Relaxed structures: MnIn2S2Se2

In MnIn2S2Se2, one Mn atom in 4 was replaced by Fe, Cu or Bi. All runs used one cell of 28 atoms, in which the atoms and the lattice relaxed.

MnIn2S2Se2 (Cm), spin-polarized, relaxed in PBEsol:
{"group": "Cm", "cell": {"a": 6.905, "b": 4.046, "c": 12.084, "beta": 100.82}, "sites": [["In", "2a", 0.0623, 0.5, 0.6701], ["In", "2a", 0.2707, 0.5, 0.3192], ["Mn", "2a", 0.4893, 0.5, 0.9816], ["S", "2a", 0.1525, 0.5, 0.9641], ["S", "2a", 0.4247, 0.5, 0.7529], ["Se", "2a", 0.0675, 0, 0.2032], ["Se", "2a", 0.4808, 0, 0.4529]]}

Fe substituting for Mn in MnIn2S2Se2 (Cm), 1 in 4, spin-polarized, relaxed in PBEsol:
28
Lattice="4.0463 -6.8816 -0.0074 4.0459 6.8814 0.0094 -2.0199 1.1623 11.8492" pbc="T T T"
Se 2.027 -3.432 2.396
Se -0.006 0.019 2.385
Se 4.051 0.015 2.378
Se 2.019 3.454 2.387
In 4.054 -2.294 3.776
In 2.02 1.146 3.763
In 6.07 1.139 3.795
In 4.037 4.591 3.769
Se 2.021 -1.157 5.332
Se 4.052 -4.598 5.361
Se 6.07 -1.161 5.382
Se 4.037 2.289 5.356
In 2.024 -1.089 7.896
In 0.017 2.329 7.948
In 4.036 2.329 7.934
In 2.027 5.782 7.989
S 4.022 -2.236 8.916
S 2.029 1.193 8.946
S 6.07 1.23 8.934
S 4.075 4.641 8.921
S 0.074 2.264 11.45
S 2.029 5.719 11.418
S 2.026 -1.108 11.482
S 3.982 2.266 11.453
Mn 4.043 -2.328 11.609
Mn 6.073 1.133 11.613
Mn 4.058 4.552 11.636
Fe 2.03 1.101 11.706

Fe substituting for Mn in MnIn2S2Se2 (Cm), 1 in 4, spin-polarized, relaxed in HSE06 (doubtful):
28
Lattice="4.0613 -7.0097 0.0034 4.0584 7.008 -0.0022 -2.0283 1.1643 12.3095" pbc="T T T"
Se 4.077 0.006 2.65
Se 2.014 -3.521 2.684
Se -0.015 -0.011 2.674
Se 2.047 3.509 2.671
In 4.066 -2.337 3.974
In 2.036 1.163 3.973
In 6.084 1.154 4.044
In 4.053 4.664 4.044
Se 4.071 -4.672 5.574
Se 2.042 -1.168 5.55
Se 6.082 -1.179 5.633
Se 4.05 2.324 5.63
In 2.035 -1.157 8.101
In 0.01 2.343 8.137
In 4.05 2.336 8.229
In 2.031 5.85 8.23
S 4.033 -2.333 9.038
S 4.092 4.697 9.042
S 2.007 1.15 9.051
S 6.111 1.195 9.051
S 4.009 2.313 11.693
S 2.039 5.851 11.684
S 0.046 2.324 11.794
S 2.036 -1.156 11.866
Fe 2.021 1.116 12.249
Mn 6.081 1.183 12.196
Mn 4.047 4.644 12.223
Mn 0.026 4.664 12.216

Cu substituting for Mn in MnIn2S2Se2 (Cm), 1 in 4, spin-polarized, relaxed in PBEsol:
28
Lattice="3.9612 -6.8485 0.0048 3.9599 6.8478 -0.0054 -1.9815 1.1317 12.1414" pbc="T T T"
Cu 3.961 -0.013 0.031
Se 1.985 -3.435 2.463
Se 0.004 0.003 2.471
Se 3.956 -0.01 2.5
Se 1.975 3.409 2.463
In 3.961 -2.287 3.884
In 1.986 1.131 3.893
In 5.935 1.13 3.873
In 3.96 4.558 3.855
Se 3.955 -4.572 5.48
Se 1.973 -1.16 5.494
Se 5.949 -1.153 5.491
Se 3.967 2.287 5.49
In 0.002 2.286 8.047
In 1.975 -1.132 8.065
In 3.954 2.289 8.061
In 1.983 5.714 8.058
S 3.959 -2.279 9.1
S 1.975 1.152 9.068
S 5.942 1.156 9.106
S 3.96 4.571 9.113
S 1.981 -1.12 11.732
S 0.058 2.253 11.718
S 3.901 2.25 11.713
S 1.976 5.701 11.738
Mn 1.981 -5.662 11.978
Mn 3.939 -2.342 11.973
Mn 3.979 4.507 11.961

Cu substituting for Mn in MnIn2S2Se2 (Cm), 1 in 4, spin-polarized, relaxed in HSE06 (doubtful):
28
Lattice="4.0468 -6.8607 -0.023 4.0476 6.8612 0.022 -2.0252 1.1829 12.7668" pbc="T T T"
Mn 2.05 -3.446 -0.002
Mn 6.043 -3.445 0
Mn 4.043 6.786 0.079
Se 2.021 -3.429 2.805
Se -0.006 -0.008 2.831
Se 4.052 0.006 2.807
Se 2.026 3.435 2.829
In 4.047 -2.283 4.151
In 2.046 1.113 4.157
In 6.047 1.116 4.176
In 4.047 4.552 4.206
Se 4.045 -4.589 5.739
Se 2.02 -1.162 5.791
Se 6.073 -1.167 5.811
Se 4.046 2.275 5.809
In 2.021 -1.073 8.347
In -0.007 2.355 8.315
In 4.053 2.36 8.369
In 2.026 5.779 8.397
S 4.036 -2.22 9.304
S 2.013 1.234 9.291
S 6.081 1.229 9.315
S 4.058 4.654 9.35
S 2.021 5.68 12.25
S 2.022 -0.988 12.296
S -0.004 2.256 12.31
S 4.046 2.259 12.271
Cu 2.026 1.309 12.545

Bi substituting for Mn in MnIn2S2Se2 (Cm), 1 in 4, spin-polarized, relaxed in PBEsol:
28
Lattice="4.0811 -6.95 0.0011 4.0779 6.9482 0.0025 -2.0342 1.1596 12.3954" pbc="T T T"
Mn 2.068 3.471 0.048
Mn 6.092 3.483 0.034
Mn 4.091 6.853 0.073
Se 2.059 -3.481 2.612
Se 0.011 0.015 2.631
Se 2.025 3.458 2.623
Se 4.076 0 2.728
In 4.088 4.612 3.96
In 4.073 -2.377 4.074
In 2.007 1.163 4.088
In 6.157 1.171 4.056
Se 6.14 -1.188 5.532
Se 2.026 -1.186 5.599
Se 4.087 2.311 5.578
Se 4.076 -4.661 5.66
In 2.048 5.806 8.092
In 2.034 -1.161 8.197
In 4.107 2.36 8.167
In -0.034 2.354 8.273
S 4.115 -2.24 9.115
S 6.092 1.141 9.112
S 2.058 1.202 9.103
S 4.044 4.681 9.122
S 2.051 -1.394 11.802
S -0.287 2.429 11.798
S 4.39 2.43 11.86
S 2.042 5.754 12.043
Bi 2.051 1.207 12.268
